Relaxed structures: SnSi7Ge8

One point defect at a time was put into SnSi7Ge8: Ge-on-Si antisite (site 1 of 2); Sn-on-Ge antisite (next to 3 Si and 1 Sn); H interstitial. The perfect cell has 32 atoms. Its lattice was held, and the atoms relaxed.

SnSi7Ge8 (I-4m2), relaxed in r2SCAN:
{"group": "I-4m2", "cell": {"a": 7.945, "c": 11.235}, "sites": [["Ge", "8i", 0, 0.238, 0.6189], ["Ge", "8i", 0, 0.2503, 0.1253], ["Si", "2c", 0, 0.5, 0.25], ["Si", "4e", 0, 0, 0.2506], ["Si", "8g", 0.2496, 0.2496, 0.5], ["Sn", "2d", 0, 0.5, 0.75]]}

SnSi7Ge8 (I-4m2), relaxed in LDA:
{"group": "I-4m2", "cell": {"a": 7.871, "c": 11.132}, "sites": [["Ge", "8i", 0, 0.2379, 0.6188], ["Ge", "8i", 0, 0.2502, 0.1253], ["Si", "2c", 0, 0.5, 0.25], ["Si", "4e", 0, 0, 0.2505], ["Si", "8g", 0.2498, 0.2498, 0.5], ["Sn", "2d", 0, 0.5, 0.75]]}

A neutral Ge-on-Si antisite (site 1 of 2) in SnSi7Ge8 (I-4m2), 32-atom cell, relaxed in r2SCAN:
32
Lattice="0 -5.6176 -5.6176 0 -5.6176 5.6176 -11.2352 0 0" pbc="T T T"
Ge -4.282 -4.28 -4.28
Ge -9.851 -4.192 -4.192
Si -5.61 -5.617 -2.807
Si -0.007 -5.617 -2.799
Si -8.427 -2.809 -2.809
Sn -2.809 -2.809 -2.809
Ge -4.203 -7.021 -1.403
Ge -7.025 -4.212 -1.406
Ge -9.851 -1.426 -1.426
Ge -9.901 -6.954 -1.336
Ge -1.342 -4.283 -1.334
Ge -4.282 -1.337 -1.337
Si -5.61 -8.425 0
Si -0.007 -8.416 0
Si -8.433 -5.618 0
Si -2.802 -5.618 0
Si -5.61 -2.811 0
Si -0.007 -2.819 0
Ge -8.42 0 0
Si -2.816 0 0
Ge -1.342 -6.952 1.334
Ge -9.901 -4.282 1.336
Ge -7.025 -7.023 1.406
Ge -4.203 -4.215 1.403
Ge -6.928 -1.359 1.359
Ge -1.408 -1.406 1.406
Si -5.61 -5.618 2.807
Si -0.007 -5.618 2.799
Sn -8.431 -2.809 2.809
Si -2.808 -2.809 2.809
Ge -1.408 -4.211 4.211
Ge -6.928 -4.259 4.259

A neutral Ge-on-Si antisite (site 1 of 2) in SnSi7Ge8 (I-4m2), 32-atom cell, relaxed in LDA:
32
Lattice="0 -5.5658 -5.5658 0 -5.5658 5.5658 -11.1317 0 0" pbc="T T T"
Ge -9.76 -4.154 -4.154
Ge -4.244 -4.242 -4.242
Si -5.559 -5.565 -2.778
Si -0.006 -5.566 -2.776
Si -8.349 -2.783 -2.783
Sn -2.783 -2.783 -2.783
Ge -4.165 -6.956 -1.39
Ge -6.961 -4.173 -1.392
Ge -9.76 -1.412 -1.412
Ge -9.811 -6.889 -1.323
Ge -1.328 -4.244 -1.322
Ge -4.244 -1.324 -1.324
Si -5.559 -8.344 0.001
Si -0.006 -8.342 0
Si -8.354 -5.566 0
Si -2.778 -5.566 0
Si -5.559 -2.788 -0.001
Si -0.006 -2.79 0
Ge -8.344 0 0
Si -2.789 0 0
Ge -1.328 -6.887 1.322
Ge -9.811 -4.243 1.323
Ge -6.863 -1.345 1.345
Ge -6.961 -6.958 1.392
Ge -4.165 -4.176 1.39
Ge -1.395 -1.393 1.393
Si -5.559 -5.566 2.778
Si -0.006 -5.566 2.776
Sn -8.353 -2.783 2.783
Si -2.783 -2.783 2.783
Ge -6.863 -4.221 4.221
Ge -1.395 -4.173 4.173

A neutral Sn-on-Ge antisite (next to 3 Si and 1 Sn) in SnSi7Ge8 (I-4m2), 32-atom cell, relaxed in r2SCAN:
32
Lattice="0 -5.6176 -5.6176 0 -5.6176 5.6176 -11.2352 0 0" pbc="T T T"
Si -0.002 -5.613 -2.808
Si -5.54 -5.56 -2.741
Ge -4.185 -7.026 -1.38
Ge -7.017 -4.211 -1.406
Ge -9.922 -6.944 -1.319
Ge -1.336 -4.281 -1.337
Si -5.54 -2.877 -0.058
Si -5.619 -8.432 0.005
Si -0.021 -8.405 0.007
Si -8.428 -5.617 0
Si -2.78 -5.63 0.012
Si -0.002 -2.81 -0.005
Si -2.815 0 0
Ge -4.261 -9.88 1.34
Ge -1.334 -6.953 1.335
Ge -9.922 -4.299 1.326
Sn -6.958 -1.344 1.344
Ge -9.853 -9.802 1.402
Ge -7.025 -7.024 1.406
Ge -4.185 -4.238 1.409
Ge -1.407 -1.406 1.406
Si -8.424 -8.425 2.807
Sn -2.784 -8.416 2.798
Si -5.619 -5.622 2.814
Si -0.021 -5.624 2.788
Si -2.807 -2.809 2.809
Sn -8.51 -2.874 2.874
Ge -9.853 -7.02 4.184
Ge -1.408 -4.21 4.21
Ge -4.261 -6.958 4.263
Ge -6.953 -4.282 4.282
Si -8.503 -5.556 5.556

A neutral Sn-on-Ge antisite (next to 3 Si and 1 Sn) in SnSi7Ge8 (I-4m2), 32-atom cell, relaxed in LDA:
32
Lattice="0 -5.5658 -5.5658 0 -5.5658 5.5658 -11.1317 0 0" pbc="T T T"
Si -0.001 -5.559 -2.787
Si -5.49 -5.509 -2.715
Ge -4.146 -6.961 -1.367
Ge -6.953 -4.172 -1.394
Ge -9.832 -6.874 -1.306
Ge -1.321 -4.243 -1.323
Si -5.49 -2.851 -0.057
Si -5.566 -8.35 0.004
Si -0.021 -8.328 0.005
Si -8.346 -5.564 -0.002
Si -2.755 -5.578 0.013
Si -0.001 -2.779 -0.007
Ge -4.223 -9.791 1.325
Ge -1.322 -6.89 1.324
Ge -9.832 -4.26 1.308
Sn -6.898 -1.337 1.337
Ge -9.762 -9.71 1.387
Ge -6.961 -6.959 1.393
Ge -4.146 -4.199 1.395
Ge -1.394 -1.393 1.393
Si -8.347 -8.348 2.782
Sn -2.762 -8.341 2.776
Si -5.566 -5.57 2.784
Si -0.021 -5.571 2.762
Si -2.782 -2.783 2.783
Sn -8.438 -2.855 2.855
Ge -9.762 -6.953 4.144
Ge -4.223 -6.891 4.225
Ge -6.883 -4.247 4.247
Ge -1.393 -4.171 4.171
Si -8.425 -5.506 5.506
Si -2.785 -5.565 5.565

A neutral H interstitial in SnSi7Ge8 (I-4m2), 32-atom cell, spin-polarized, relaxed in r2SCAN:
33
Lattice="0 -5.6176 -5.6176 0 -5.6176 5.6176 -11.2352 0 0" pbc="T T T"
Si -8.435 -5.603 -5.571
Si -2.768 -5.593 -5.549
Ge -1.353 -7.028 -4.195
Ge -6.926 -6.91 -4.232
Ge -4.221 -4.287 -4.167
Ge -9.809 -4.17 -4.16
Sn -8.424 -8.386 -2.769
Si -2.783 -8.363 -2.767
Si -11.222 -5.59 -2.781
Si -5.621 -5.552 -2.743
Sn -2.793 -2.739 -2.739
Ge -1.396 -9.782 -1.36
Ge -4.147 -6.893 -1.397
Ge -7.032 -4.155 -1.354
Ge -9.88 -6.896 -1.29
Ge -1.296 -4.236 -1.303
H -4.341 -9.542 -1.202
Si -5.293 -8.691 -0.275
Si -11.21 -8.385 0.037
Si -2.782 -5.529 0.05
Si -11.18 -2.796 0.022
Si -5.597 -2.761 0.038
Si -8.367 -5.621 0.062
Ge -6.905 -7.126 1.312
Ge -1.319 -6.907 1.368
Ge -9.861 -4.271 1.368
Ge -4.204 -4.157 1.472
Si -8.372 -8.372 2.806
Si -11.216 -5.578 2.85
Si -5.643 -5.645 2.777
Ge -9.798 -7.005 4.227
Ge -4.282 -6.872 4.331
Ge -6.998 -4.333 4.262

A neutral H interstitial in SnSi7Ge8 (I-4m2), 32-atom cell, spin-polarized, relaxed in LDA:
33
Lattice="0 -5.5658 -5.5658 0 -5.5658 5.5658 -11.1317 0 0" pbc="T T T"
Si -8.362 -5.547 -5.519
Si -2.743 -5.538 -5.498
Ge -6.863 -6.844 -4.193
Ge -1.351 -6.972 -4.149
Ge -4.184 -4.245 -4.127
Ge -9.718 -4.13 -4.116
Si -11.124 -5.542 -2.76
Sn -8.352 -8.304 -2.742
Si -2.775 -8.298 -2.724
Si -5.578 -5.494 -2.713
Ge -4.113 -6.821 -1.382
Ge -1.383 -9.694 -1.344
Ge -9.791 -6.826 -1.273
Ge -1.283 -4.193 -1.293
Ge -6.977 -4.113 -1.337
H -4.258 -9.477 -1.225
Si -5.251 -8.6 -0.269
Si -11.106 -8.311 0.038
Si -11.075 -2.767 0.025
Si -5.547 -2.738 0.037
Si -8.277 -5.58 0.07
Si -2.76 -5.471 0.052
Ge -6.812 -7.089 1.279
Ge -1.306 -6.84 1.355
Ge -9.766 -4.237 1.353
Ge -4.17 -4.119 1.462
Si -5.595 -5.594 2.744
Si -8.29 -8.286 2.775
Si -11.113 -5.525 2.827
Sn -2.772 -8.271 2.856
Ge -9.706 -6.94 4.186
Ge -6.93 -4.291 4.219
Ge -4.249 -6.799 4.294
